Relaxed structures: MgSnO2

In MgSnO2, every Mg atom was replaced by Cu, Zn or Cd. Each began in the structure of MgSnO2, and the atoms and the lattice relaxed within its symmetry.

CuSnO2 (P4mm), relaxed in PBE+D3(BJ) (ABINIT):
{"group": "P4mm", "cell": {"a": 3.836, "c": 4.183}, "sites": [["Cu", "1b", 0.5, 0.5, 0.8648], ["O", "2c", 0, 0.5, 0.9495], ["Sn", "1a", 0, 0, 0.2362]]}

CdSnO2 (P4mm), held on the lattice of MgSnO2, relaxed in PBE+D3(BJ) (ABINIT):
{"group": "P4mm", "cell": {"a": 3.868, "c": 4.596}, "sites": [["Cd", "1b", 0.5, 0.5, 0.7639], ["O", "2c", 0, 0.5, 0.0055], ["Sn", "1a", 0, 0, 0.2251]]}
